Crystal record: CdHgBr4 (C2/m)

CdHgBr4 was derived from CdHgCl4 (C2/m; itself made from CdCl2 by substitution) by replacing Cl by Br.

Method
The geometry is from PBE+D3(BJ) (VASP, 450 eV cutoff) under symmetry constraints. Single-point runs followed with the hybrid PBEsol0 (PySCF) and GLLB-SC (GPAW).

Computing times, on virtual CPUs of a shared server
Method | k-points | One run
PBE+D3(BJ) (VASP) | 7×7×4 | not given
GLLB-SC (GPAW) | 7×7×4 | 4.6 min on 2 CPUs
PBEsol0 (PySCF) | 4×4×2 | not given
One run is the wall time to compute the 6-atom cell from scratch, at fixed geometry with those k-points, plus any analysis of its bands, orbitals and charges, which differs between methods.

Spin-orbit coupling is left out of the properties listed below, though the crystal holds Hg. The formation energy's elemental references include the Br2 molecule.

Structure
The crystal is monoclinic (C2/m). Its primitive cell in JSON:
{"lattice_angstrom": [[6.3825, -2.0172, -0.0169], [6.3825, 2.0172, -0.0169], [-1.25, 0.0, 6.8849]], "species": ["Br", "Br", "Br", "Br", "Cd", "Hg"], "fractional": [[0.8728, 0.8728, 0.6288], [0.6261, 0.6261, 0.88], [0.3739, 0.3739, 0.12], [0.1272, 0.1272, 0.3712], [0.0, 0.0, 0.0], [0.5, 0.5, 0.5]]}

Stability
At 0 K, PBE+D3(BJ) finds no imaginary vibration at the zone centre.

Properties
Property | Method and value
Band gap (eV) | PBE+D3(BJ) gives 1.78, PBEsol0 gives 3.26, GLLB-SC gives 3.23
Formation energy (eV/atom) | PBE+D3(BJ) gives −0.846
Volume per atom (Å³) | PBE+D3(BJ) gives 29.53
Mean static permittivity | PBE+D3(BJ) gives 9.8
Bulk modulus (GPa) | PBE+D3(BJ) gives 19
Harmonic-mean electron mass (m_e) | PBE+D3(BJ) gives 0.289, GLLB-SC gives 0.363

In PBE+D3(BJ) the gap is indirect; the valence edge is mainly Br p; the conduction edge is mainly Hg s and Br p. Local-orbital LDA in the program SIESTA disagrees on the volume per atom, giving 26.98 Å³.